Relaxed structures: ZrSiSe

Films of ZrSiSe were cut with (001) or (100) faces. Each has the bulk's composition, and bare surfaces. The in-plane lattice was held at the bulk's, and all atoms relaxed.

ZrSiSe (P4/nmm), relaxed in PBEsol (GPAW):
{"group": "P4/nmm", "origin": 2, "cell": {"a": 3.603, "c": 8.285}, "sites": [["Se", "2c", 0.25, 0.25, 0.8786], ["Si", "2b", 0.25, 0.75, 0.5], ["Zr", "2c", 0.25, 0.25, 0.2418]]}

The (001) surface of ZrSiSe (P4/nmm), 16.7 Å film, relaxed in PBEsol (GPAW):
12
Lattice="3.6032 0 0 0 3.6032 0 0 0 27.6735" pbc="T T F"
Se 1.802 0 6.448
Zr 0 1.802 7.551
Si 0 0 9.68
Si 1.802 1.802 9.68
Zr 1.802 0 11.835
Se 0 1.802 12.831
Se 1.802 0 14.842
Zr 0 1.802 15.839
Si 0 0 17.994
Si 1.802 1.802 17.994
Zr 1.802 0 20.123
Se 0 1.802 21.225

The (100) surface of ZrSiSe (P4/nmm), 9.0 Å film, relaxed in PBEsol (GPAW):
15
Lattice="3.6032 0 0 0 8.2855 0 0 0 20.1853" pbc="T T F"
Se 0 7.402 6.344
Si 1.802 4.004 6.552
Zr 0 1.904 6.69
Si 0 4.168 8.24
Zr 1.802 6.397 8.173
Se 1.802 0.953 8.369
Zr 0 2.031 10.093
Si 1.802 4.216 10.093
Se 0 7.257 10.093
Se 1.802 0.953 11.817
Si 0 4.168 11.945
Zr 1.802 6.397 12.012
Zr 0 1.904 13.495
Si 1.802 4.004 13.634
Se 0 7.402 13.842
